RbSeO2F (P21/m)

This crystal was derived from KSeO2F (P21/m) by replacing K by Rb.

VASP relaxed the cell in r2SCAN, with PBE PAW potentials (O, F, Se, Rb_sv), a 520 eV cutoff, Gaussian smearing of 0.02 eV. That geometry also served for the hybrid HSE06 (VASP). A copy was also relaxed with PBEsol (GPAW) and the machine-learned potential SevenNet-0.

Computing times, on virtual CPUs of a shared AMD EPYC server
Method | k-points | One run
r2SCAN (VASP) | 6×4×4 | not given
r2SCAN (GPAW) | 6×4×4 | 6.4 min on 8 CPUs
PBEsol (GPAW) | 6×4×4 | 3.6 min on 4 CPUs
mBJ (VASP) | 6×4×4 | not given
PBEsol0 (VASP) | 3×2×2 | not given
HSE06 (VASP) | 3×2×2 | not given
HSE06+BSE (VASP) | 6×4×4 | not given
SevenNet-0 | n/a | under 1 s on 1 CPU
One run is the wall time to compute the 10-atom cell from scratch, at fixed geometry with those k-points, plus any analysis of its bands, orbitals and charges, which differs between methods. The time of a method with +BSE in its name includes its semilocal bands and screening, but not the run whose gap it borrows.

Band gap (eV): r2SCAN gives 3.83, HSE06 gives 4.88, PBEsol gives 3.30
Formation energy (eV/atom): r2SCAN gives −1.678, PBEsol gives −1.578, SevenNet-0 gives −1.590
Volume per atom (Å³): r2SCAN gives 20.11, PBEsol gives 19.73, SevenNet-0 gives 22.44
Bulk modulus (GPa): SevenNet-0 gives 10

In r2SCAN the gap is nearly direct; the valence edge is mainly O p; the conduction edge is mainly Se p and O p. Excitons were added by the Bethe-Salpeter equation (HSE06+BSE, in VASP), on r2SCAN bands moved rigidly to the gap of HSE06. In tests, such excitons' binding energies lay 10 to 90% above those of published calculations. The ions are held still. In a polar crystal their screening weakens the real binding, at times severalfold if it is well under 1 eV. HSE06's gap is often 1 to 3 eV too narrow in a wide-gap crystal, and about 1 eV in a thin film, which puts the excitons too low by as much, and an index up to 15% too high. In HSE06+BSE, the lowest direct exciton's binding energy is 2.62 eV and the lowest bright exciton's energy is 2.27 eV. The binding energy counts from the smallest direct gap, and that exciton is dark or weak.

At 0 K, SevenNet-0 finds no imaginary vibration in a supercell of 80 atoms.

The crystal is monoclinic (P21/m). Its primitive cell in POSCAR format:
RbSeO2F
1.0
4.6462 0 -0.0955
0 6.2112 0
-2.4057 0 7.0171
O F Rb Se
4 2 2 2
Direct
0.3693 0.0365 0.7135
0.6307 0.9635 0.2865
0.6307 0.5365 0.2865
0.3693 0.4635 0.7135
0.0648 0.25 0.9052
0.9352 0.75 0.0948
0.152 0.25 0.3214
0.848 0.75 0.6786
0.4384 0.25 0.8538
0.5616 0.75 0.1462

Rb has 1 F at 2.97 and 6 O at 2.93 to 3.04 Å; Se has 1 F at 1.90 and 2 O at 1.65 Å.